Relaxed structures: BiAlO3

Biaxial strain was applied to BiAlO3 in the (11-20) plane. Positive strain is tensile. The atoms and the rest of the lattice relaxed, so that the only stress is the imposed one.

BiAlO3 (R3c), -1% biaxial strain in the (11-20) plane, relaxed in HSE06 (VASP):
{"group": "Cc", "cell": {"a": 9.198, "b": 5.391, "c": 5.369, "beta": 124.83}, "sites": [["Al", "4a", 0.0289, 0.2502, 0.8351], ["Bi", "4a", 0.2536, 0.2506, 0.5102], ["O", "4a", 0.0231, 0.4726, 0.1204], ["O", "4a", 0.0632, 0.0091, 0.6239], ["O", "4a", 0.2848, 0.2898, 0.1213]]}

BiAlO3 (R3c), -1% biaxial strain in the (11-20) plane, relaxed in PBEsol (VASP):
{"group": "Cc", "cell": {"a": 9.195, "b": 5.394, "c": 5.339, "beta": 125.03}, "sites": [["Al", "4a", 0.0293, 0.2501, 0.8364], ["Bi", "4a", 0.2593, 0.2506, 0.5276], ["O", "4a", 0.0162, 0.4696, 0.1137], ["O", "4a", 0.0653, 0.0143, 0.618], ["O", "4a", 0.2835, 0.2989, 0.1151]]}

BiAlO3 (R3c), -1% biaxial strain in the (11-20) plane, relaxed in r2SCAN (VASP):
{"group": "Cc", "cell": {"a": 9.207, "b": 5.397, "c": 5.363, "beta": 124.91}, "sites": [["Al", "4a", 0.0292, 0.2502, 0.836], ["Bi", "4a", 0.2564, 0.2504, 0.5183], ["O", "4a", 0.0203, 0.4721, 0.1171], ["O", "4a", 0.0634, 0.0112, 0.6211], ["O", "4a", 0.2843, 0.2927, 0.1183]]}

BiAlO3 (R3c), -0.5% biaxial strain in the (11-20) plane, relaxed in HSE06 (VASP):
{"group": "Cc", "cell": {"a": 9.245, "b": 5.38, "c": 5.396, "beta": 124.83}, "sites": [["Al", "4a", 0.0286, 0.2501, 0.835], ["Bi", "4a", 0.2524, 0.2504, 0.5071], ["O", "4a", 0.0248, 0.473, 0.1222], ["O", "4a", 0.0626, 0.0091, 0.6239], ["O", "4a", 0.2851, 0.2878, 0.1226]]}

BiAlO3 (R3c), -0.5% biaxial strain in the (11-20) plane, relaxed in PBEsol (VASP):
{"group": "Cc", "cell": {"a": 9.242, "b": 5.378, "c": 5.366, "beta": 125.03}, "sites": [["Al", "4a", 0.029, 0.2501, 0.8364], ["Bi", "4a", 0.2582, 0.2503, 0.5245], ["O", "4a", 0.0175, 0.4693, 0.1158], ["O", "4a", 0.0651, 0.0148, 0.6178], ["O", "4a", 0.2837, 0.2975, 0.1164]]}

BiAlO3 (R3c), -0.5% biaxial strain in the (11-20) plane, relaxed in r2SCAN (VASP):
{"group": "Cc", "cell": {"a": 9.253, "b": 5.382, "c": 5.39, "beta": 124.91}, "sites": [["Al", "4a", 0.0289, 0.2501, 0.836], ["Bi", "4a", 0.2551, 0.2503, 0.5153], ["O", "4a", 0.0219, 0.4721, 0.1191], ["O", "4a", 0.063, 0.0115, 0.6208], ["O", "4a", 0.2846, 0.291, 0.1196]]}

BiAlO3 (R3c), +0.5% biaxial strain in the (11-20) plane, relaxed in HSE06 (VASP):
{"group": "Cc", "cell": {"a": 9.338, "b": 5.353, "c": 5.45, "beta": 124.83}, "sites": [["Al", "4a", 0.028, 0.2499, 0.8349], ["Bi", "4a", 0.2503, 0.2496, 0.501], ["O", "4a", 0.028, 0.474, 0.1255], ["O", "4a", 0.0615, 0.0089, 0.6242], ["O", "4a", 0.2858, 0.2835, 0.1253]]}

BiAlO3 (R3c), +0.5% biaxial strain in the (11-20) plane, relaxed in PBEsol (VASP):
{"group": "Cc", "cell": {"a": 9.334, "b": 5.347, "c": 5.42, "beta": 125.03}, "sites": [["Al", "4a", 0.0286, 0.25, 0.8365], ["Bi", "4a", 0.2561, 0.2496, 0.5184], ["O", "4a", 0.0199, 0.4689, 0.1194], ["O", "4a", 0.0647, 0.0157, 0.6176], ["O", "4a", 0.2843, 0.2948, 0.1189]]}

BiAlO3 (R3c), +0.5% biaxial strain in the (11-20) plane, relaxed in r2SCAN (VASP):
{"group": "Cc", "cell": {"a": 9.346, "b": 5.355, "c": 5.444, "beta": 124.91}, "sites": [["Al", "4a", 0.0283, 0.2499, 0.8359], ["Bi", "4a", 0.253, 0.2497, 0.5093], ["O", "4a", 0.0247, 0.4725, 0.1225], ["O", "4a", 0.0623, 0.0117, 0.621], ["O", "4a", 0.2853, 0.2877, 0.1222]]}

BiAlO3 (R3c), +1% biaxial strain in the (11-20) plane, relaxed in HSE06 (VASP):
{"group": "Cc", "cell": {"a": 9.384, "b": 5.343, "c": 5.477, "beta": 124.83}, "sites": [["Al", "4a", 0.0276, 0.2499, 0.8347], ["Bi", "4a", 0.2494, 0.2492, 0.4979], ["O", "4a", 0.0296, 0.4748, 0.127], ["O", "4a", 0.0608, 0.0085, 0.6245], ["O", "4a", 0.2862, 0.2812, 0.1266]]}

BiAlO3 (R3c), +1% biaxial strain in the (11-20) plane, relaxed in PBEsol (VASP):
{"group": "Cc", "cell": {"a": 9.381, "b": 5.333, "c": 5.447, "beta": 125.03}, "sites": [["Al", "4a", 0.0283, 0.2499, 0.8364], ["Bi", "4a", 0.2551, 0.2492, 0.5154], ["O", "4a", 0.0211, 0.4689, 0.1211], ["O", "4a", 0.0646, 0.016, 0.6176], ["O", "4a", 0.2846, 0.2935, 0.1202]]}

BiAlO3 (R3c), +1% biaxial strain in the (11-20) plane, relaxed in r2SCAN (VASP):
{"group": "Cc", "cell": {"a": 9.393, "b": 5.344, "c": 5.471, "beta": 124.91}, "sites": [["Al", "4a", 0.028, 0.2499, 0.8357], ["Bi", "4a", 0.2521, 0.2493, 0.5063], ["O", "4a", 0.0263, 0.4731, 0.1241], ["O", "4a", 0.0617, 0.0115, 0.6212], ["O", "4a", 0.2856, 0.2854, 0.1235]]}

BiAlO3 (R3c), +1% biaxial strain in the (11-20) plane, other dimensions held, relaxed in HSE06 (VASP):
{"group": "Cc", "cell": {"a": 9.384, "b": 5.364, "c": 5.477, "beta": 124.83}, "sites": [["Al", "4a", 0.0277, 0.2499, 0.8344], ["Bi", "4a", 0.2491, 0.2495, 0.4971], ["O", "4a", 0.0298, 0.4751, 0.1271], ["O", "4a", 0.0608, 0.0078, 0.6253], ["O", "4a", 0.2863, 0.281, 0.1269]]}

BiAlO3 (R3c), +1% biaxial strain in the (11-20) plane, other dimensions held, relaxed in PBEsol (VASP):
{"group": "Cc", "cell": {"a": 9.381, "b": 5.362, "c": 5.447, "beta": 125.03}, "sites": [["Al", "4a", 0.0283, 0.2499, 0.8361], ["Bi", "4a", 0.2548, 0.2495, 0.5145], ["O", "4a", 0.0209, 0.4689, 0.121], ["O", "4a", 0.065, 0.0153, 0.6188], ["O", "4a", 0.2846, 0.2942, 0.1204]]}

BiAlO3 (R3c), +1% biaxial strain in the (11-20) plane, other dimensions held, relaxed in r2SCAN (VASP):
{"group": "Cc", "cell": {"a": 9.393, "b": 5.369, "c": 5.471, "beta": 124.91}, "sites": [["Al", "4a", 0.0281, 0.2499, 0.8354], ["Bi", "4a", 0.2518, 0.2496, 0.5053], ["O", "4a", 0.0263, 0.4734, 0.1241], ["O", "4a", 0.0618, 0.0107, 0.6222], ["O", "4a", 0.2857, 0.2856, 0.1238]]}
